Relaxed structures: InGa2P2As

Films of InGa2P2As with (010) faces were cut to different thicknesses. Each has the bulk's composition, and bare surfaces. Indices refer to the conventional cell of the ordered crystal (Imm2). On the tetragonal axes of the simpler crystal in which P and As aren't told apart, (010) is of the type {100}. The in-plane lattice was held at the bulk's, and all atoms relaxed.

InGa2P2As (Imm2), relaxed in PW91 (SIESTA):
{"group": "Imm2", "cell": {"a": 4.063, "b": 4.079, "c": 17.398}, "sites": [["As", "2b", 0, 0.5, 0.2589], ["Ga", "2a", 0, 0, 0.3412], ["Ga", "2a", 0, 0, 0.9959], ["In", "2a", 0, 0, 0.6626], ["P", "2b", 0, 0.5, 0.5727], ["P", "2b", 0, 0.5, 0.9187]]}

The (010) surface of InGa2P2As (Imm2), 4.0 Å film, relaxed in PBEsol (Quantum ESPRESSO):
12
Lattice="17.0504 0 0 0 3.9816 0 0 0 14.9969" pbc="T T F"
As 13.095 0 5.055
In 14.037 1.991 6.387
Ga 11.206 0 6.537
P 7.008 0 6.649
Ga 8.178 1.991 7.051
P 1.889 0 7.52
P 10.414 1.991 7.476
Ga 16.704 0 7.946
P 15.534 1.991 8.348
Ga 2.681 1.991 8.46
In 5.512 0 8.61
As 4.57 1.991 9.942

The (010) surface of InGa2P2As (Imm2), 4.0 Å film, relaxed in PW91 (SIESTA):
12
Lattice="17.3983 0 0 0 4.0632 0 0 0 14.9969" pbc="T T F"
As 13.357 0 5.244
P 7.191 0 6.43
In 14.347 2.032 6.571
Ga 11.416 0 6.744
Ga 8.363 2.032 6.96
P 1.87 0 7.298
P 10.569 2.032 7.699
Ga 17.062 0 8.037
Ga 2.717 2.032 8.253
In 5.648 0 8.426
P 15.89 2.032 8.567
As 4.658 2.032 9.753

The (010) surface of InGa2P2As (Imm2), 6.0 Å film, relaxed in PBEsol (Quantum ESPRESSO):
18
Lattice="17.0504 0 0 0 3.9816 0 0 0 16.9939" pbc="T T F"
P 7.348 0 6.238
As 12.53 0 6.197
P 1.342 0 6.364
In 14.034 1.991 6.82
Ga 2.477 1.991 6.918
Ga 8.432 1.991 6.89
Ga 0.259 0 8.497
In 6.117 0 8.497
Ga 11.53 0 8.497
As 4.352 1.991 8.497
P 10.152 1.991 8.497
P 15.932 1.991 8.497
Ga 2.477 1.991 10.076
Ga 8.432 1.991 10.104
In 14.034 1.991 10.174
P 1.342 0 10.63
P 7.348 0 10.756
As 12.53 0 10.797

The (010) surface of InGa2P2As (Imm2), 6.0 Å film, relaxed in PW91 (SIESTA):
18
Lattice="17.3983 0 0 0 4.0632 0 0 0 16.9939" pbc="T T F"
P 7.469 0 6.203
As 12.815 0 6.161
P 1.375 0 6.316
Ga 2.557 2.032 6.838
Ga 8.599 2.032 6.842
In 14.338 2.032 6.758
Ga 0.261 0 8.497
In 6.165 0 8.497
Ga 11.758 0 8.497
As 4.432 2.032 8.497
P 10.348 2.032 8.497
P 16.267 2.032 8.497
Ga 2.557 2.032 10.156
Ga 8.599 2.032 10.152
In 14.338 2.032 10.236
P 1.375 0 10.678
P 7.469 0 10.791
As 12.815 0 10.833

The (010) surface of InGa2P2As (Imm2), 8.0 Å film, relaxed in PBEsol (Quantum ESPRESSO):
24
Lattice="17.0504 0 0 0 3.9816 0 0 0 18.9908" pbc="T T F"
P 7.411 0 6.192
As 12.515 0 6.226
P 1.327 0 6.341
Ga 2.433 1.991 6.94
Ga 8.421 1.991 6.968
In 13.933 1.991 7.007
In 5.939 0 8.27
Ga 0.161 0 8.401
Ga 11.396 0 8.421
As 4.281 1.991 8.497
P 10.066 1.991 8.62
P 15.894 1.991 8.555
P 1.541 0 10.37
P 7.369 0 10.436
As 12.806 0 10.494
Ga 2.871 1.991 10.57
Ga 8.686 1.991 10.59
In 14.464 1.991 10.72
In 5.408 0 11.984
Ga 16.946 0 12.023
Ga 10.958 0 12.051
P 9.852 1.991 12.65
As 3.99 1.991 12.765
P 15.936 1.991 12.799

The (010) surface of InGa2P2As (Imm2), 8.0 Å film, relaxed in PW91 (SIESTA):
24
Lattice="17.3983 0 0 0 4.0632 0 0 0 18.9908" pbc="T T F"
P 7.562 0 6.126
As 12.777 0 6.165
P 1.337 0 6.268
Ga 2.48 2.032 6.867
Ga 8.601 2.032 6.914
In 14.231 2.032 6.93
In 6.052 0 8.237
Ga 0.165 0 8.377
Ga 11.636 0 8.405
As 4.366 2.032 8.461
P 16.21 2.032 8.543
P 10.274 2.032 8.606
P 1.575 0 10.385
P 7.511 0 10.448
As 13.065 0 10.53
Ga 2.937 2.032 10.586
Ga 8.864 2.032 10.613
In 14.752 2.032 10.754
In 5.532 0 12.061
Ga 11.179 0 12.123
Ga 17.3 0 12.077
P 10.036 2.032 12.723
As 4.077 2.032 12.826
P 16.261 2.032 12.865
